Relaxed structures: TiTaNi

In TiTaNi, every Ta atom was replaced by Nb, Mo or Hf. Each began in the structure of TiTaNi, and the atoms and the lattice relaxed within its symmetry.

TiTaNi (Fmmm), relaxed in PBEsol:
{"group": "Fmmm", "cell": {"a": 4.824, "b": 8.372, "c": 8.763}, "sites": [["Ni", "8f", 0.25, 0.25, 0.25], ["Ta", "8h", 0, 0.1604, 0.5], ["Ti", "8i", 0, 0, 0.1567]]}

TiNbNi (Fmmm), relaxed in PBEsol:
{"group": "Fmmm", "cell": {"a": 4.851, "b": 8.192, "c": 8.902}, "sites": [["Nb", "8h", 0, 0.1584, 0.5], ["Ni", "8f", 0.25, 0.25, 0.25], ["Ti", "8i", 0, 0, 0.1566]]}

TiMoNi (Fmmm), relaxed in PBEsol:
{"group": "Fmmm", "cell": {"a": 4.728, "b": 8.24, "c": 8.57}, "sites": [["Mo", "8h", 0, 0.1529, 0.5], ["Ni", "8f", 0.25, 0.25, 0.25], ["Ti", "8i", 0, 0, 0.1581]]}

TiHfNi (Fmmm), relaxed in PBEsol:
{"group": "Fmmm", "cell": {"a": 4.988, "b": 8.455, "c": 9.0}, "sites": [["Hf", "8h", 0, 0.1659, 0.5], ["Ni", "8f", 0.25, 0.25, 0.25], ["Ti", "8i", 0, 0, 0.1572]]}

TiHfNi (Fmmm), held on the lattice of TiTaNi, relaxed in r2SCAN:
{"group": "Fmmm", "cell": {"a": 4.87, "b": 8.396, "c": 8.816}, "sites": [["Hf", "8h", 0, 0.1636, 0.5], ["Ni", "8f", 0.25, 0.25, 0.25], ["Ti", "8i", 0, 0, 0.1573]]}

TiHfNi (Fmmm), held on the lattice of TiTaNi, relaxed in PBEsol:
{"group": "Fmmm", "cell": {"a": 4.824, "b": 8.372, "c": 8.763}, "sites": [["Hf", "8h", 0, 0.1627, 0.5], ["Ni", "8f", 0.25, 0.25, 0.25], ["Ti", "8i", 0, 0, 0.1573]]}
